Relaxed structures: RuO2

In RuO2, one Ru atom in 8 was replaced by Cr, Sb or Bi. All runs used one cell of 24 atoms, in which the atoms and the lattice relaxed.

Cr substituting for Ru in RuO2 (Pa-3), 1 in 8, spin-polarized, relaxed in r2SCAN (doubtful):
{"group": "R-3", "cell": {"a": 6.857, "c": 16.674}, "sites": [["Cr", "3a", 0, 0, 0], ["O", "6c", 0, 0, 0.175], ["O", "6c", 0, 0, 0.3249], ["O", "18f", 0.0325, 0.2662, 0.4416], ["O", "18f", 0.0347, 0.2688, 0.9421], ["Ru", "3b", 0, 0, 0.5], ["Ru", "9d", 0, 0.5, 0.5], ["Ru", "9e", 0, 0.5, 0]]}

Cr substituting for Ru in RuO2 (Pa-3), 1 in 8, spin-polarized, relaxed in PBEsol (doubtful):
{"group": "R-3", "cell": {"a": 6.79, "c": 16.634}, "sites": [["Cr", "3a", 0, 0, 0], ["O", "6c", 0, 0, 0.176], ["O", "6c", 0, 0, 0.3244], ["O", "18f", 0.0321, 0.2631, 0.9424], ["O", "18f", 0.0321, 0.2659, 0.4414], ["Ru", "3b", 0, 0, 0.5], ["Ru", "9d", 0, 0.5, 0.5], ["Ru", "9e", 0, 0.5, 0]]}

Cr substituting for Ru in RuO2 (Pa-3), 1 in 8, spin-polarized, relaxed in HSE06 (doubtful):
{"group": "R-3", "cell": {"a": 6.838, "c": 16.627}, "sites": [["Cr", "3a", 0, 0, 0], ["O", "6c", 0, 0, 0.1746], ["O", "6c", 0, 0, 0.3245], ["O", "18f", 0.0322, 0.2652, 0.4416], ["O", "18f", 0.0369, 0.2724, 0.9421], ["Ru", "3b", 0, 0, 0.5], ["Ru", "9d", 0, 0.5, 0.5], ["Ru", "9e", 0, 0.5, 0]]}

Sb substituting for Ru in RuO2 (Pa-3), 1 in 8, relaxed in r2SCAN:
{"group": "R-3", "cell": {"a": 6.874, "c": 16.955}, "sites": [["O", "6c", 0, 0, 0.1738], ["O", "6c", 0, 0, 0.325], ["O", "18f", 0.0322, 0.2682, 0.9409], ["O", "18f", 0.0344, 0.2676, 0.4418], ["Ru", "3b", 0, 0, 0.5], ["Ru", "9d", 0, 0.5, 0.5], ["Ru", "9e", 0, 0.5, 0], ["Sb", "3a", 0, 0, 0]]}

Sb substituting for Ru in RuO2 (Pa-3), 1 in 8, relaxed in PBEsol:
{"group": "R-3", "cell": {"a": 6.864, "c": 16.849}, "sites": [["O", "6c", 0, 0, 0.1727], ["O", "6c", 0, 0, 0.3252], ["O", "18f", 0.0327, 0.2727, 0.9403], ["O", "18f", 0.0327, 0.267, 0.4418], ["Ru", "3b", 0, 0, 0.5], ["Ru", "9d", 0, 0.5, 0.5], ["Ru", "9e", 0, 0.5, 0], ["Sb", "3a", 0, 0, 0]]}

Sb substituting for Ru in RuO2 (Pa-3), 1 in 8, relaxed in HSE06:
{"group": "R-3", "cell": {"a": 6.83, "c": 16.829}, "sites": [["O", "6c", 0, 0, 0.174], ["O", "6c", 0, 0, 0.3246], ["O", "18f", 0.0307, 0.2672, 0.9408], ["O", "18f", 0.0332, 0.2673, 0.4417], ["Ru", "3b", 0, 0, 0.5], ["Ru", "9d", 0, 0.5, 0.5], ["Ru", "9e", 0, 0.5, 0], ["Sb", "3a", 0, 0, 0]]}

Bi substituting for Ru in RuO2 (Pa-3), 1 in 8, relaxed in r2SCAN:
{"group": "R-3", "cell": {"a": 7.044, "c": 16.759}, "sites": [["Bi", "3a", 0, 0, 0], ["O", "6c", 0, 0, 0.1651], ["O", "6c", 0, 0, 0.3274], ["O", "18f", 0.0245, 0.265, 0.4416], ["O", "18f", 0.0345, 0.4088, 0.604], ["Ru", "3b", 0, 0, 0.5], ["Ru", "9d", 0, 0.5, 0.5], ["Ru", "9e", 0, 0.5, 0]]}

Bi substituting for Ru in RuO2 (Pa-3), 1 in 8, relaxed in PBEsol:
{"group": "R-3", "cell": {"a": 7.009, "c": 16.733}, "sites": [["Bi", "3a", 0, 0, 0], ["O", "6c", 0, 0, 0.1653], ["O", "6c", 0, 0, 0.3274], ["O", "18f", 0.024, 0.2644, 0.4416], ["O", "18f", 0.0337, 0.408, 0.6035], ["Ru", "3b", 0, 0, 0.5], ["Ru", "9d", 0, 0.5, 0.5], ["Ru", "9e", 0, 0.5, 0]]}

Bi substituting for Ru in RuO2 (Pa-3), 1 in 8, relaxed in HSE06:
{"group": "R-3", "cell": {"a": 7.004, "c": 16.593}, "sites": [["Bi", "3a", 0, 0, 0], ["O", "6c", 0, 0, 0.1649], ["O", "6c", 0, 0, 0.3266], ["O", "18f", 0.0244, 0.264, 0.4413], ["O", "18f", 0.0351, 0.4093, 0.6037], ["Ru", "3b", 0, 0, 0.5], ["Ru", "9d", 0, 0.5, 0.5], ["Ru", "9e", 0, 0.5, 0]]}
